Relaxed structures: YSc2As3

In YSc2As3, every Sc atom was replaced by Ti, In or Lu. Each began in the structure of YSc2As3, and the atoms and the lattice relaxed within its symmetry.

YSc2As3 (I4/mmm), relaxed in r2SCAN (VASP):
{"group": "I4/mmm", "cell": {"a": 3.974, "c": 16.77}, "sites": [["As", "2b", 0, 0, 0.5], ["As", "4e", 0, 0, 0.1708], ["Sc", "4e", 0, 0, 0.3326], ["Y", "2a", 0, 0, 0]]}

YTi2As3 (I4/mmm), relaxed in PBEsol (GPAW):
{"group": "I4/mmm", "cell": {"a": 3.798, "c": 15.874}, "sites": [["As", "2b", 0, 0, 0.5], ["As", "4e", 0, 0, 0.1754], ["Ti", "4e", 0, 0, 0.3368], ["Y", "2a", 0, 0, 0]]}

YIn2As3 (I4/mmm), relaxed in PBEsol (GPAW):
{"group": "I4/mmm", "cell": {"a": 4.012, "c": 17.301}, "sites": [["As", "2b", 0, 0, 0.5], ["As", "4e", 0, 0, 0.1696], ["In", "4e", 0, 0, 0.3325], ["Y", "2a", 0, 0, 0]]}

YLu2As3 (I4/mmm), relaxed in PBEsol (GPAW):
{"group": "I4/mmm", "cell": {"a": 4.004, "c": 16.976}, "sites": [["As", "2b", 0, 0, 0.5], ["As", "4e", 0, 0, 0.1682], ["Lu", "4e", 0, 0, 0.3334], ["Y", "2a", 0, 0, 0]]}

YTi2As3 (I4/mmm), held on the lattice of YSc2As3, relaxed in r2SCAN (VASP):
{"group": "I4/mmm", "cell": {"a": 3.974, "c": 16.77}, "sites": [["As", "2b", 0, 0, 0.5], ["As", "4e", 0, 0, 0.1748], ["Ti", "4e", 0, 0, 0.3294], ["Y", "2a", 0, 0, 0]]}

YTi2As3 (I4/mmm), held on the lattice of YSc2As3, relaxed in PBEsol (GPAW):
{"group": "I4/mmm", "cell": {"a": 3.922, "c": 16.552}, "sites": [["As", "2b", 0, 0, 0.5], ["As", "4e", 0, 0, 0.1751], ["Ti", "4e", 0, 0, 0.3333], ["Y", "2a", 0, 0, 0]]}
